Relaxed structures: ZnP2

Films of ZnP2 with (001) faces were cut to different thicknesses. Each has the bulk's composition, and bare surfaces. The in-plane lattice was held at the bulk's, and all atoms relaxed.

The (001) surface of ZnP2 (P21/c), 3.7 Å film, relaxed in PBE (VASP):
12
Lattice="8.8779 0 0 0 7.3292 0 0 0 15.8391" pbc="T T F"
P 2.107 3.521 6.177
P 0.977 1.675 6.437
P 2.174 0.176 7.389
Zn 4.016 3.027 7.355
Zn 1.378 5.186 7.595
P 5.737 4.531 7.677
P 3.959 0.866 8.162
Zn 8.317 1.521 8.244
P 7.522 3.841 8.45
Zn 5.68 6.692 8.484
P 8.719 5.34 9.402
P 7.589 7.186 9.662

The (001) surface of ZnP2 (P21/c), 7.4 Å film, relaxed in PBE (VASP):
24
Lattice="8.8779 0 0 0 7.3292 0 0 0 19.5564" pbc="T T F"
P 2.387 0.123 6.582
P 0.99 1.813 6.698
P 2.309 3.431 6.752
Zn 1.341 5.472 7.232
P 6.076 4.074 7.635
P 3.817 0.475 8.2
Zn 4.141 2.912 8.163
Zn 5.547 6.237 8.162
Zn 8.78 1.837 8.898
P 8.821 5.497 9.101
P 7.492 3.791 9.27
P 7.475 7.204 9.284
P 3.038 0.125 10.273
P 3.022 3.538 10.286
P 1.692 1.832 10.456
Zn 1.733 5.492 10.659
Zn 4.967 1.092 11.394
Zn 6.372 4.417 11.394
P 6.696 6.854 11.356
P 4.438 3.255 11.921
Zn 0.294 1.857 12.324
P 8.204 3.898 12.804
P 0.645 5.517 12.859
P 8.126 7.206 12.974

The (001) surface of ZnP2 (P21/c), 11.2 Å film, relaxed in PBE (VASP):
36
Lattice="8.8779 0 0 0 7.3292 0 0 0 23.2737" pbc="T T F"
P 2.364 0.21 6.674
P 2.367 3.541 6.679
P 1.06 1.933 6.877
Zn 1.322 5.525 7.216
P 6.147 4.124 7.482
Zn 4.213 3.009 8.123
Zn 5.56 6.241 8.14
P 3.891 0.557 8.2
Zn 8.698 1.875 9.014
P 8.81 5.49 9.059
P 7.417 3.822 9.25
P 7.471 7.191 9.382
P 3.048 0.146 10.23
P 3.068 3.549 10.266
P 1.698 1.846 10.478
Zn 1.727 5.499 10.604
Zn 6.571 4.386 11.427
P 6.741 6.812 11.447
Zn 4.76 0.722 11.846
P 4.59 3.148 11.827
Zn 0.726 1.834 12.669
P 0.755 5.511 12.795
P 8.283 3.811 13.044
P 8.263 7.214 13.007
P 3.86 3.526 13.892
P 3.914 0.157 14.024
P 2.521 1.825 14.215
Zn 2.633 5.54 14.26
Zn 5.771 2.576 15.134
P 7.44 4.222 15.074
Zn 7.118 6.674 15.151
P 5.184 0.459 15.792
Zn 1.132 1.86 16.058
P 1.393 5.598 16.397
P 0.089 3.874 16.6
P 0.086 7.205 16.595
